Relaxed structures: Mg3ZnSe4

In Mg3ZnSe4, one Mg atom in 12 (site 2 of 2) was replaced by In or Sb. All runs used one cell of 32 atoms, in which the atoms and the lattice relaxed.

In substituting for Mg (site 2 of 2) in Mg3ZnSe4 (Cmmm), 1 in 12, relaxed in PBEsol (VASP):
{"group": "C2/m", "cell": {"a": 13.321, "b": 15.338, "c": 7.685, "beta": 125.17}, "sites": [["In", "2d", 0, 0.5, 0.5], ["Mg", "2a", 0, 0, 0], ["Mg", "2b", 0, 0.5, 0], ["Mg", "2c", 0, 0, 0.5], ["Mg", "4g", 0, 0.2445, 0], ["Mg", "4h", 0, 0.2494, 0.5], ["Mg", "8j", 0.2491, 0.1255, 0.9967], ["Se", "4i", 0.2463, 0, 0.2528], ["Se", "4i", 0.2493, 0.5, 0.2579], ["Se", "8j", 0.0015, 0.3732, 0.246], ["Se", "8j", 0.0019, 0.1242, 0.2534], ["Se", "8j", 0.2492, 0.2508, 0.7415], ["Zn", "8j", 0.2488, 0.1257, 0.5019]]}

Sb substituting for Mg (site 2 of 2) in Mg3ZnSe4 (Cmmm), 1 in 12, relaxed in PBEsol (VASP):
{"group": "C2/m", "cell": {"a": 13.363, "b": 15.389, "c": 7.714, "beta": 125.2}, "sites": [["Mg", "2a", 0, 0, 0], ["Mg", "2b", 0, 0.5, 0], ["Mg", "2c", 0, 0, 0.5], ["Mg", "4g", 0, 0.2421, 0], ["Mg", "4h", 0, 0.2487, 0.5], ["Mg", "8j", 0.249, 0.1258, 0.995], ["Sb", "2d", 0, 0.5, 0.5], ["Se", "4i", 0.2451, 0, 0.2496], ["Se", "4i", 0.2492, 0.5, 0.2578], ["Se", "8j", 0.0013, 0.3714, 0.2443], ["Se", "8j", 0.0018, 0.1239, 0.2537], ["Se", "8j", 0.2498, 0.2512, 0.743], ["Zn", "8j", 0.2469, 0.1269, 0.5033]]}
